Relaxed structures: Zr4RhCu

In Zr4RhCu, every Rh atom was replaced by Co, Ru or Ir. Each began in the structure of Zr4RhCu, and the atoms and the lattice relaxed within its symmetry.

Zr4RhCu (Cmmm), relaxed in rev-vdW-DF2 (VASP):
{"group": "Cmmm", "cell": {"a": 4.625, "b": 10.711, "c": 4.624}, "sites": [["Cu", "2c", 0, 0.5, 0.5], ["Rh", "2a", 0, 0, 0], ["Zr", "4i", 0, 0.3461, 0], ["Zr", "4j", 0, 0.1539, 0.5]]}

Zr4RhCu (Cmmm), relaxed in rMS-RPBEl (VASP):
{"group": "Cmmm", "cell": {"a": 4.643, "b": 10.77, "c": 4.639}, "sites": [["Cu", "2c", 0, 0.5, 0.5], ["Rh", "2a", 0, 0, 0], ["Zr", "4i", 0, 0.3466, 0], ["Zr", "4j", 0, 0.1535, 0.5]]}

Zr4RhCu (Cmmm), relaxed in r2SCAN+rVV10 (our DFT code):
{"group": "Cmmm", "cell": {"a": 4.63, "b": 10.72, "c": 4.618}, "sites": [["Cu", "2c", 0, 0.5, 0.5], ["Rh", "2a", 0, 0, 0], ["Zr", "4i", 0, 0.3464, 0], ["Zr", "4j", 0, 0.1537, 0.5]]}

Zr4RhCu (Cmmm), relaxed in HISS (our DFT code):
{"group": "Cmmm", "cell": {"a": 4.615, "b": 10.863, "c": 4.616}, "sites": [["Cu", "2c", 0, 0.5, 0.5], ["Rh", "2a", 0, 0, 0], ["Zr", "4i", 0, 0.3454, 0], ["Zr", "4j", 0, 0.1551, 0.5]]}

Zr4RhCu (Cmmm), relaxed in LDA (SIESTA):
{"group": "Cmmm", "cell": {"a": 4.557, "b": 10.519, "c": 4.558}, "sites": [["Cu", "2c", 0, 0.5, 0.5], ["Rh", "2a", 0, 0, 0], ["Zr", "4i", 0, 0.3465, 0], ["Zr", "4j", 0, 0.1535, 0.5]]}

Zr4CoCu (Cmmm), relaxed in r2SCAN (our DFT code):
{"group": "Cmmm", "cell": {"a": 4.581, "b": 10.703, "c": 4.563}, "sites": [["Co", "2a", 0, 0, 0], ["Cu", "2c", 0, 0.5, 0.5], ["Zr", "4i", 0, 0.3488, 0], ["Zr", "4j", 0, 0.1508, 0.5]]}

Zr4CoCu (Cmmm), relaxed in PBEsol (our DFT code):
{"group": "Cmmm", "cell": {"a": 4.528, "b": 10.581, "c": 4.525}, "sites": [["Co", "2a", 0, 0, 0], ["Cu", "2c", 0, 0.5, 0.5], ["Zr", "4i", 0, 0.3489, 0], ["Zr", "4j", 0, 0.1508, 0.5]]}

Zr4CoCu (Cmmm), relaxed in r2SCAN+rVV10 (our DFT code):
{"group": "Cmmm", "cell": {"a": 4.568, "b": 10.661, "c": 4.549}, "sites": [["Co", "2a", 0, 0, 0], ["Cu", "2c", 0, 0.5, 0.5], ["Zr", "4i", 0, 0.3488, 0], ["Zr", "4j", 0, 0.1508, 0.5]]}

Zr4CoCu (Cmmm), relaxed in HSE06 (our DFT code):
{"group": "Cmmm", "cell": {"a": 4.568, "b": 10.752, "c": 4.559}, "sites": [["Co", "2a", 0, 0, 0], ["Cu", "2c", 0, 0.5, 0.5], ["Zr", "4i", 0, 0.3473, 0], ["Zr", "4j", 0, 0.1522, 0.5]]}

Zr4CoCu (Cmmm), relaxed in HISS (our DFT code):
{"group": "Cmmm", "cell": {"a": 4.575, "b": 10.797, "c": 4.562}, "sites": [["Co", "2a", 0, 0, 0], ["Cu", "2c", 0, 0.5, 0.5], ["Zr", "4i", 0, 0.3461, 0], ["Zr", "4j", 0, 0.1524, 0.5]]}

Zr4CoCu (Cmmm), relaxed in LDA (SIESTA):
{"group": "Cmmm", "cell": {"a": 4.476, "b": 10.474, "c": 4.474}, "sites": [["Co", "2a", 0, 0, 0], ["Cu", "2c", 0, 0.5, 0.5], ["Zr", "4i", 0, 0.3493, 0], ["Zr", "4j", 0, 0.1505, 0.5]]}

Zr4RuCu (Cmmm), relaxed in PBEsol (our DFT code):
{"group": "Cmmm", "cell": {"a": 4.592, "b": 10.618, "c": 4.577}, "sites": [["Cu", "2c", 0, 0.5, 0.5], ["Ru", "2a", 0, 0, 0], ["Zr", "4i", 0, 0.3468, 0], ["Zr", "4j", 0, 0.1517, 0.5]]}

Zr4RuCu (Cmmm), relaxed in r2SCAN+rVV10 (our DFT code):
{"group": "Cmmm", "cell": {"a": 4.613, "b": 10.723, "c": 4.608}, "sites": [["Cu", "2c", 0, 0.5, 0.5], ["Ru", "2a", 0, 0, 0], ["Zr", "4i", 0, 0.347, 0], ["Zr", "4j", 0, 0.1516, 0.5]]}

Zr4RuCu (Cmmm), relaxed in HSE06 (our DFT code):
{"group": "Cmmm", "cell": {"a": 4.608, "b": 10.799, "c": 4.608}, "sites": [["Cu", "2c", 0, 0.5, 0.5], ["Ru", "2a", 0, 0, 0], ["Zr", "4i", 0, 0.3463, 0], ["Zr", "4j", 0, 0.1523, 0.5]]}

Zr4RuCu (Cmmm), relaxed in HISS (our DFT code):
{"group": "Cmmm", "cell": {"a": 4.611, "b": 10.821, "c": 4.611}, "sites": [["Cu", "2c", 0, 0.5, 0.5], ["Ru", "2a", 0, 0, 0], ["Zr", "4i", 0, 0.3466, 0], ["Zr", "4j", 0, 0.1521, 0.5]]}

Zr4RuCu (Cmmm), relaxed in LDA (SIESTA):
{"group": "Cmmm", "cell": {"a": 4.555, "b": 10.51, "c": 4.539}, "sites": [["Cu", "2c", 0, 0.5, 0.5], ["Ru", "2a", 0, 0, 0], ["Zr", "4i", 0, 0.3468, 0], ["Zr", "4j", 0, 0.152, 0.5]]}

Zr4IrCu (Cmmm), relaxed in PBEsol (our DFT code):
{"group": "Cmmm", "cell": {"a": 4.625, "b": 10.57, "c": 4.606}, "sites": [["Cu", "2c", 0, 0.5, 0.5], ["Ir", "2a", 0, 0, 0], ["Zr", "4i", 0, 0.3464, 0], ["Zr", "4j", 0, 0.153, 0.5]]}

Zr4IrCu (Cmmm), relaxed in rev-vdW-DF2 (VASP):
{"group": "Cmmm", "cell": {"a": 4.649, "b": 10.654, "c": 4.634}, "sites": [["Cu", "2c", 0, 0.5, 0.5], ["Ir", "2a", 0, 0, 0], ["Zr", "4i", 0, 0.3463, 0], ["Zr", "4j", 0, 0.1534, 0.5]]}

Zr4IrCu (Cmmm), relaxed in rMS-RPBEl (VASP):
{"group": "Cmmm", "cell": {"a": 4.658, "b": 10.712, "c": 4.642}, "sites": [["Cu", "2c", 0, 0.5, 0.5], ["Ir", "2a", 0, 0, 0], ["Zr", "4i", 0, 0.347, 0], ["Zr", "4j", 0, 0.1525, 0.5]]}

Zr4IrCu (Cmmm), relaxed in r2SCAN+rVV10 (our DFT code):
{"group": "Cmmm", "cell": {"a": 4.649, "b": 10.672, "c": 4.626}, "sites": [["Cu", "2c", 0, 0.5, 0.5], ["Ir", "2a", 0, 0, 0], ["Zr", "4i", 0, 0.3466, 0], ["Zr", "4j", 0, 0.153, 0.5]]}

Zr4IrCu (Cmmm), relaxed in HSE06 (our DFT code):
{"group": "Cmmm", "cell": {"a": 4.639, "b": 10.768, "c": 4.624}, "sites": [["Cu", "2c", 0, 0.5, 0.5], ["Ir", "2a", 0, 0, 0], ["Zr", "4i", 0, 0.3459, 0], ["Zr", "4j", 0, 0.1539, 0.5]]}

Zr4IrCu (Cmmm), relaxed in HISS (our DFT code):
{"group": "Cmmm", "cell": {"a": 4.639, "b": 10.794, "c": 4.619}, "sites": [["Cu", "2c", 0, 0.5, 0.5], ["Ir", "2a", 0, 0, 0], ["Zr", "4i", 0, 0.3457, 0], ["Zr", "4j", 0, 0.1537, 0.5]]}

Zr4IrCu (Cmmm), relaxed in LDA (SIESTA):
{"group": "Cmmm", "cell": {"a": 4.575, "b": 10.471, "c": 4.562}, "sites": [["Cu", "2c", 0, 0.5, 0.5], ["Ir", "2a", 0, 0, 0], ["Zr", "4i", 0, 0.3463, 0], ["Zr", "4j", 0, 0.1531, 0.5]]}
